Sc6Ni7Zn8Al8 (Fm-3m)

The starting structure is that of Sc6Rh7Al16 (Fm-3m), with Rh replaced by Ni, and the Al on one of its sites replaced by Zn.

Method
VASP relaxed the atoms and the lattice in PBE, with PBE PAW potentials (Al, Sc_sv, Ni_pv, Zn), a 520 eV cutoff, Gaussian smearing of 0.1 eV and 4×4×4 k-points along the computed cell's own vectors. The spins are collinear and spin–orbit coupling is left out, so no moment has an orbital part. An atom's moment is the part within a sphere round it, so the atoms' moments needn't add up to the cell's.

Computing times, on virtual CPUs of a shared Intel Xeon server
Method | k-points | Work | Runs | Total CPU time
PBE (VASP) | 4×4×4 | 1 cell of 29 atoms, relaxed | 4 | 5.5 h
A total includes any relaxation, mostly from another method's geometry, and further runs for band edges, spin states, other properties or references, whose cells and meshes can differ.

The PBE formation energy is against the pure elements, each relaxed by the same method, and has no fitted corrections. In a test on known compounds, such values lay typically 0.05 eV per atom from measured enthalpies, and over 0.18 in one case of ten. It doesn't show whether the crystal is stable against other compounds.

Results
Property | Method and value
Net spin moment of the 29-atom cell | PBE gives 0.00 μB
Formation energy | PBE gives −0.504 eV/atom
Volume | PBE gives 15.18 Å³ per atom

In PBE the state given has no atom with a moment of 0.1 μB or more, and no gap or one of under 0.1 eV. Its spins started with sizes of 1.5 μB on Ni. The crystal was first relaxed from a start with parallel spins, and two other patterns of signs were then tried at that geometry. Both ended with much the same moments as the first. An order that wasn't tried may lie lower. The relaxation kept the symmetry of the atoms and their starting spins. Any distortions of under 0.02 Å were then averaged out.

Structure
The crystal is cubic, Fm-3m (No. 225), with a = 12.077 Å. These and the sites are of the conventional cell, and the computed one has 29 atoms.

Element | Site | Position | Spin moment in PBE (μB)
Al | 32f | 0.1678, 0.1678, 0.3322 | 0.00
Sc | 24e | 0, 0, 0.2913 | 0.00
Ni | 4a | 0, 0, 0 | 0.00
Ni | 24d | 0, 1/4, 1/4 | 0.00
Zn | 32f | 0.1187, 0.1187, 0.1187 | 0.00